Crystal record: NaCdVF6 (P-31c)

The starting structure is that of LiCdCrF6 (P-31c), with Cr replaced by V, and Li replaced by Na.

VASP relaxed the atoms and the lattice in PBE+U, with PBE PAW potentials (F, Na_pv, V_pv, Cd), a 520 eV cutoff, Gaussian smearing of 0.05 eV, U = 3.25 eV on V d and 5×5×3 k-points along the computed cell's own vectors. r2SCAN was run once at that geometry, with no U, from the same starting spins. The spins are collinear and spin–orbit coupling is left out, so no moment has an orbital part. An atom's moment is the part within a sphere round it, so the atoms' moments needn't add up to the cell's. In a test, such moments on V to Ni lay typically 0.2 to 0.4 μB from measured ordered moments. In a test, a search of spin orders like the one below ended with antiparallel spins for three in four known antiferromagnets, and with parallel ones for seven in eight ferromagnets.

Computing times, on virtual CPUs of a shared Intel Xeon server
Method | k-points | Work | Runs | Total CPU time
PBE+U (VASP) | 5×5×3 | 1 cell of 18 atoms, relaxed | 3 | 44 min
r2SCAN (VASP) | 5×5×3 | 1 cell of 18 atoms, fixed geometry | 1 | 32 min
A total includes any relaxation, mostly from another method's geometry, and further runs for band edges, spin states, other properties or references, whose cells and meshes can differ.

The PBE+U formation energy is against the pure elements, each relaxed by the same method but with no U on V. It includes the fitted corrections of Wang et al. (2021) that the Materials Project uses: −0.462 eV for each F and −1.700 eV for each V. In a test on known compounds, such values lay typically 0.05 eV per atom from measured enthalpies, and over 0.18 in one case of ten. It doesn't show whether the crystal is stable against other compounds.

Property | Method and value
Net spin moment of the 18-atom cell | PBE+U gives 4.00 μB, r2SCAN gives 4.00 μB
Formation energy | PBE+U gives −2.951 eV/atom
Volume | PBE+U gives 13.99 Å³ per atom

In PBE+U the state given has parallel spins, and a gap at the computed k-points. Its spins started with sizes of 3 μB on V. The crystal was first relaxed from a start with parallel spins, and one other pattern of signs was then tried at that geometry. The first state is the one given. The other had antiparallel spins that cancel, and lay within 1 meV per atom of V of it, above or below. So small a difference leaves the true order open. The relaxation kept the symmetry of the atoms and their starting spins. Any distortions of under 0.02 Å were then averaged out.

The crystal is trigonal (P-31c). Its 18-atom cell in JSON:
{"lattice_angstrom": [[5.5551, 0.0, 0.0], [-2.7775, 4.8108, 0.0], [0.0, 0.0, 9.4248]], "species": ["F", "F", "F", "F", "F", "F", "F", "F", "F", "F", "F", "F", "Na", "Na", "V", "V", "Cd", "Cd"], "fractional": [[0.6761, 0.0416, 0.6325], [0.3239, 0.9584, 0.3675], [0.9584, 0.6345, 0.6325], [0.6761, 0.6345, 0.8675], [0.0416, 0.3655, 0.3675], [0.3239, 0.3655, 0.1325], [0.3655, 0.3239, 0.6325], [0.9584, 0.3239, 0.8675], [0.6345, 0.6761, 0.3675], [0.0416, 0.6761, 0.1325], [0.3655, 0.0416, 0.8675], [0.6345, 0.9584, 0.1325], [0.3333, 0.6667, 0.75], [0.6667, 0.3333, 0.25], [0.6667, 0.3333, 0.75], [0.3333, 0.6667, 0.25], [0.0, 0.0, 0.5], [0.0, 0.0, 0.0]]}

Spin moments in μB, in the same order of atoms:
PBE+U: 0.00 0.00 0.00 0.00 0.00 0.00 0.00 0.00 0.00 0.00 0.00 0.00 0.00 0.00 1.89 1.89 0.00 0.00
r2SCAN: 0.01 0.01 0.01 0.01 0.01 0.01 0.01 0.01 0.01 0.01 0.01 0.01 0.00 0.00 1.85 1.85 0.00 0.00